Relaxed structures: Y2Au4ZnGa3

In Y2Au4ZnGa3, one Au atom in 12 (site 2 of 3) was replaced by Ni or Pd. All runs used one cell of 30 atoms, in which the atoms and the lattice relaxed.

Y2Au4ZnGa3 (C222), relaxed in r2SCAN:
{"group": "C222", "cell": {"a": 6.085, "b": 6.115, "c": 10.495}, "sites": [["Au", "2a", 0, 0, 0], ["Au", "2b", 0, 0.5, 0], ["Au", "4k", 0.25, 0.25, 0.6331], ["Ga", "2d", 0, 0, 0.5], ["Ga", "4k", 0.25, 0.25, 0.866], ["Y", "4k", 0.25, 0.25, 0.2508], ["Zn", "2c", 0, 0.5, 0.5]]}

Y2Au4ZnGa3 (C222), relaxed in PBEsol:
{"group": "C222", "cell": {"a": 6.032, "b": 6.057, "c": 10.483}, "sites": [["Au", "2a", 0, 0, 0], ["Au", "2b", 0, 0.5, 0], ["Au", "4k", 0.25, 0.25, 0.6336], ["Ga", "2d", 0, 0, 0.5], ["Ga", "4k", 0.25, 0.25, 0.8654], ["Y", "4k", 0.25, 0.25, 0.2513], ["Zn", "2c", 0, 0.5, 0.5]]}

Y2Au4ZnGa3 (C222), relaxed in r2SCAN+rVV10:
{"group": "C222", "cell": {"a": 6.053, "b": 6.082, "c": 10.471}, "sites": [["Au", "2a", 0, 0, 0], ["Au", "2b", 0, 0.5, 0], ["Au", "4k", 0.25, 0.25, 0.6332], ["Ga", "2d", 0, 0, 0.5], ["Ga", "4k", 0.25, 0.25, 0.8657], ["Y", "4k", 0.25, 0.25, 0.251], ["Zn", "2c", 0, 0.5, 0.5]]}

Y2Au4ZnGa3 (C222), relaxed in HSE06:
{"group": "C222", "cell": {"a": 6.108, "b": 6.134, "c": 10.534}, "sites": [["Au", "2a", 0, 0, 0], ["Au", "2b", 0, 0.5, 0], ["Au", "4k", 0.25, 0.25, 0.6338], ["Ga", "2d", 0, 0, 0.5], ["Ga", "4k", 0.25, 0.25, 0.8665], ["Y", "4k", 0.25, 0.25, 0.25], ["Zn", "2c", 0, 0.5, 0.5]]}

Y2Au4ZnGa3 (C222), relaxed in HSEsol:
{"group": "C222", "cell": {"a": 6.042, "b": 6.073, "c": 10.432}, "sites": [["Au", "2a", 0, 0, 0], ["Au", "2b", 0, 0.5, 0], ["Au", "4k", 0.25, 0.25, 0.6334], ["Ga", "2d", 0, 0, 0.5], ["Ga", "4k", 0.25, 0.25, 0.8663], ["Y", "4k", 0.25, 0.25, 0.2508], ["Zn", "2c", 0, 0.5, 0.5]]}

Ni substituting for Au (site 2 of 3) in Y2Au4ZnGa3 (C222), 1 in 12, relaxed in r2SCAN:
{"group": "C222", "cell": {"a": 6.033, "b": 18.181, "c": 10.52}, "sites": [["Au", "2a", 0, 0, 0], ["Au", "4g", 0, 0.1617, 0], ["Au", "4g", 0, 0.3384, 0], ["Au", "4k", 0.25, 0.25, 0.6413], ["Au", "8l", 0.2489, 0.0848, 0.3658], ["Ga", "2d", 0, 0, 0.5], ["Ga", "4h", 0, 0.3313, 0.5], ["Ga", "4k", 0.25, 0.25, 0.874], ["Ga", "8l", 0.23, 0.4254, 0.1326], ["Ni", "2b", 0, 0.5, 0], ["Y", "4k", 0.25, 0.25, 0.2464], ["Y", "8l", 0.2465, 0.0839, 0.7484], ["Zn", "2c", 0, 0.5, 0.5], ["Zn", "4h", 0, 0.1696, 0.5]]}

Ni substituting for Au (site 2 of 3) in Y2Au4ZnGa3 (C222), 1 in 12, relaxed in PBEsol:
{"group": "C222", "cell": {"a": 5.974, "b": 18.003, "c": 10.522}, "sites": [["Au", "2a", 0, 0, 0], ["Au", "4g", 0, 0.1621, 0], ["Au", "4g", 0, 0.3373, 0], ["Au", "4k", 0.25, 0.25, 0.6404], ["Au", "8l", 0.249, 0.0846, 0.3645], ["Ga", "2d", 0, 0, 0.5], ["Ga", "4h", 0, 0.3318, 0.5], ["Ga", "4k", 0.25, 0.25, 0.8718], ["Ga", "8l", 0.2297, 0.4251, 0.1326], ["Ni", "2b", 0, 0.5, 0], ["Y", "4k", 0.25, 0.25, 0.2473], ["Y", "8l", 0.2464, 0.0838, 0.7486], ["Zn", "2c", 0, 0.5, 0.5], ["Zn", "4h", 0, 0.1689, 0.5]]}

Ni substituting for Au (site 2 of 3) in Y2Au4ZnGa3 (C222), 1 in 12, relaxed in r2SCAN+rVV10:
{"group": "C222", "cell": {"a": 6.0, "b": 18.081, "c": 10.499}, "sites": [["Au", "2a", 0, 0, 0], ["Au", "4g", 0, 0.1619, 0], ["Au", "4g", 0, 0.338, 0], ["Au", "4k", 0.25, 0.25, 0.641], ["Au", "8l", 0.2492, 0.0848, 0.3655], ["Ga", "2d", 0, 0, 0.5], ["Ga", "4h", 0, 0.3314, 0.5], ["Ga", "4k", 0.25, 0.25, 0.8731], ["Ga", "8l", 0.23, 0.4252, 0.1328], ["Ni", "2b", 0, 0.5, 0], ["Y", "4k", 0.25, 0.25, 0.2466], ["Y", "8l", 0.2462, 0.0839, 0.7482], ["Zn", "2c", 0, 0.5, 0.5], ["Zn", "4h", 0, 0.1694, 0.5]]}

Ni substituting for Au (site 2 of 3) in Y2Au4ZnGa3 (C222), 1 in 12, relaxed in HSE06:
{"group": "C222", "cell": {"a": 6.069, "b": 18.256, "c": 10.531}, "sites": [["Au", "2a", 0, 0, 0], ["Au", "4g", 0, 0.1611, 0], ["Au", "4g", 0, 0.3376, 0], ["Au", "4k", 0.25, 0.25, 0.6418], ["Au", "8l", 0.2486, 0.0847, 0.3648], ["Ga", "2d", 0, 0, 0.5], ["Ga", "4h", 0, 0.3315, 0.5], ["Ga", "4k", 0.25, 0.25, 0.8749], ["Ga", "8l", 0.2284, 0.4257, 0.1311], ["Ni", "2b", 0, 0.5, 0], ["Y", "4k", 0.25, 0.25, 0.2464], ["Y", "8l", 0.2464, 0.0839, 0.7492], ["Zn", "2c", 0, 0.5, 0.5], ["Zn", "4h", 0, 0.1694, 0.5]]}

Ni substituting for Au (site 2 of 3) in Y2Au4ZnGa3 (C222), 1 in 12, relaxed in HSEsol:
{"group": "C222", "cell": {"a": 6.005, "b": 18.046, "c": 10.437}, "sites": [["Au", "2a", 0, 0, 0], ["Au", "4g", 0, 0.1616, 0], ["Au", "4g", 0, 0.3369, 0], ["Au", "4k", 0.25, 0.25, 0.6402], ["Au", "8l", 0.249, 0.0845, 0.3647], ["Ga", "2d", 0, 0, 0.5], ["Ga", "4h", 0, 0.332, 0.5], ["Ga", "4k", 0.25, 0.25, 0.8731], ["Ga", "8l", 0.2282, 0.4254, 0.131], ["Ni", "2b", 0, 0.5, 0], ["Y", "4k", 0.25, 0.25, 0.2478], ["Y", "8l", 0.2463, 0.0838, 0.7485], ["Zn", "2c", 0, 0.5, 0.5], ["Zn", "4h", 0, 0.1688, 0.5]]}

Pd substituting for Au (site 2 of 3) in Y2Au4ZnGa3 (C222), 1 in 12, relaxed in r2SCAN:
{"group": "C222", "cell": {"a": 6.07, "b": 18.201, "c": 10.54}, "sites": [["Au", "2a", 0, 0, 0], ["Au", "4g", 0, 0.1663, 0], ["Au", "4g", 0, 0.3356, 0], ["Au", "4k", 0.25, 0.25, 0.6352], ["Au", "8l", 0.2499, 0.0836, 0.3654], ["Ga", "2d", 0, 0, 0.5], ["Ga", "4h", 0, 0.3331, 0.5], ["Ga", "4k", 0.25, 0.25, 0.8674], ["Ga", "8l", 0.2442, 0.4192, 0.1328], ["Pd", "2b", 0, 0.5, 0], ["Y", "4k", 0.25, 0.25, 0.2519], ["Y", "8l", 0.2487, 0.0836, 0.7483], ["Zn", "2c", 0, 0.5, 0.5], ["Zn", "4h", 0, 0.167, 0.5]]}

Pd substituting for Au (site 2 of 3) in Y2Au4ZnGa3 (C222), 1 in 12, relaxed in PBEsol:
{"group": "C222", "cell": {"a": 6.008, "b": 18.046, "c": 10.532}, "sites": [["Au", "2a", 0, 0, 0], ["Au", "4g", 0, 0.1661, 0], ["Au", "4g", 0, 0.3353, 0], ["Au", "4k", 0.25, 0.25, 0.6357], ["Au", "8l", 0.2499, 0.0836, 0.3648], ["Ga", "2d", 0, 0, 0.5], ["Ga", "4h", 0, 0.3331, 0.5], ["Ga", "4k", 0.25, 0.25, 0.8668], ["Ga", "8l", 0.2438, 0.4193, 0.1335], ["Pd", "2b", 0, 0.5, 0], ["Y", "4k", 0.25, 0.25, 0.2523], ["Y", "8l", 0.2488, 0.0835, 0.748], ["Zn", "2c", 0, 0.5, 0.5], ["Zn", "4h", 0, 0.167, 0.5]]}

Pd substituting for Au (site 2 of 3) in Y2Au4ZnGa3 (C222), 1 in 12, relaxed in r2SCAN+rVV10:
{"group": "C222", "cell": {"a": 6.034, "b": 18.109, "c": 10.518}, "sites": [["Au", "2a", 0, 0, 0], ["Au", "4g", 0, 0.1664, 0], ["Au", "4g", 0, 0.3354, 0], ["Au", "4k", 0.25, 0.25, 0.6351], ["Au", "8l", 0.2499, 0.4165, 0.3652], ["Ga", "2d", 0, 0, 0.5], ["Ga", "4h", 0, 0.3332, 0.5], ["Ga", "4k", 0.25, 0.25, 0.8669], ["Ga", "8l", 0.2442, 0.4191, 0.1331], ["Pd", "2b", 0, 0.5, 0], ["Y", "4k", 0.25, 0.25, 0.2521], ["Y", "8l", 0.2484, 0.0835, 0.7483], ["Zn", "2c", 0, 0.5, 0.5], ["Zn", "4h", 0, 0.1669, 0.5]]}

Pd substituting for Au (site 2 of 3) in Y2Au4ZnGa3 (C222), 1 in 12, relaxed in HSE06:
{"group": "C222", "cell": {"a": 6.1, "b": 18.261, "c": 10.567}, "sites": [["Au", "2a", 0, 0, 0], ["Au", "4g", 0, 0.1662, 0], ["Au", "4g", 0, 0.335, 0], ["Au", "4k", 0.25, 0.25, 0.6353], ["Au", "8l", 0.2499, 0.0834, 0.3643], ["Ga", "2d", 0, 0, 0.5], ["Ga", "4h", 0, 0.3334, 0.5], ["Ga", "4k", 0.25, 0.25, 0.8676], ["Ga", "8l", 0.2435, 0.4191, 0.1316], ["Pd", "2b", 0, 0.5, 0], ["Y", "4k", 0.25, 0.25, 0.2517], ["Y", "8l", 0.2485, 0.0836, 0.7492], ["Zn", "2c", 0, 0.5, 0.5], ["Zn", "4h", 0, 0.1667, 0.5]]}

Pd substituting for Au (site 2 of 3) in Y2Au4ZnGa3 (C222), 1 in 12, relaxed in HSEsol:
{"group": "C222", "cell": {"a": 6.032, "b": 18.071, "c": 10.47}, "sites": [["Au", "2a", 0, 0, 0], ["Au", "4g", 0, 0.1664, 0], ["Au", "4g", 0, 0.3348, 0], ["Au", "4k", 0.25, 0.25, 0.6346], ["Au", "8l", 0.2498, 0.4167, 0.3645], ["Ga", "2d", 0, 0, 0.5], ["Ga", "4h", 0, 0.3335, 0.5], ["Ga", "4k", 0.25, 0.25, 0.8668], ["Ga", "8l", 0.2435, 0.419, 0.1319], ["Pd", "2b", 0, 0.5, 0], ["Y", "4k", 0.25, 0.25, 0.2529], ["Y", "8l", 0.2482, 0.0835, 0.7485], ["Zn", "2c", 0, 0.5, 0.5], ["Zn", "4h", 0, 0.1665, 0.5]]}
